Orthorhombic La4Ag5Au from first principles

La4Ag5Au was built from La2Au3 (Cmcm) by replacing 83.3% of the Au by Ag in an ordered pattern.

Method
The DFT code relaxed the cell in r2SCAN, with the DFT code's soft PAW datasets, plane waves to 500 eV, Gaussian smearing of 0.1 eV. A copy was also relaxed with the hybrid HSE06, PBEsol and the machine-learned potential PET-MAD-S 1.6.

Computing times, on virtual CPUs of a shared AMD EPYC server
Method | k-points | One run
r2SCAN | 8×7×8 | 2.4 min on 2 CPUs
PBEsol | 8×7×8 | 2.5 min on 1 CPU
HSE06 | 8×7×8 | 2.1 min on 16 CPUs
PET-MAD-S 1.6 | n/a | under 1 s on 1 CPU
One run is the wall time to compute the 10-atom cell from scratch, at fixed geometry with those k-points, plus any analysis of its bands, orbitals and charges, which differs between methods.

HSE06 tends to make a metal's bands too wide and its moments too large, so a GGA is often nearer to measurement. The density of states is a broadened average over interpolated bands, and can be 20% or more from the value at the Fermi level itself.

Structure
The crystal is orthorhombic, Amm2 (No. 38), with a = 4.777 Å, b = 3.803 Å, c = 28.897 Å. Its sites are La 2a (0, 0, 0.9315), 2b (1/2, 0, 0.0685), 2a (0, 0, 0.2053), 2b (1/2, 0, 0.7944); Ag 2a (0, 0, 0.6181), 2b (1/2, 0, 0.3815), 2a (0, 0, 0.5243), 2a (0, 0, 0.3283), 2b (1/2, 0, 0.6715); Au 2b (1/2, 0, 0.4767).

Stability
At 0 K, PBEsol finds no imaginary vibration at the zone centre, though PET-MAD-S 1.6 finds a vibration that is very soft or unstable. Its r2SCAN energy of mixing from La2Au3 and La2Ag3 in the Cmcm structure is +4 meV/atom.

Properties
Property | r2SCAN | HSE06 | PBEsol | PET-MAD-S 1.6
Formation energy (eV/atom) | −0.372 | −0.361 | −0.331 | −0.367
Volume per atom (Å³) | 26.25 | 26.62 | 24.89 | 26.05
Bulk modulus (GPa) | 54 | n/a | 57 | 54
Density of states within 0.4 eV of E_F (states/eV per atom) | 0.81 | 0.68 | 0.84 | n/a
Shear modulus (GPa) | 15 | n/a | 18 | 16
Debye temperature from elasticity (K) | 151 | n/a | 164 | 157

It has no band gap in r2SCAN. It has none in HSE06 either.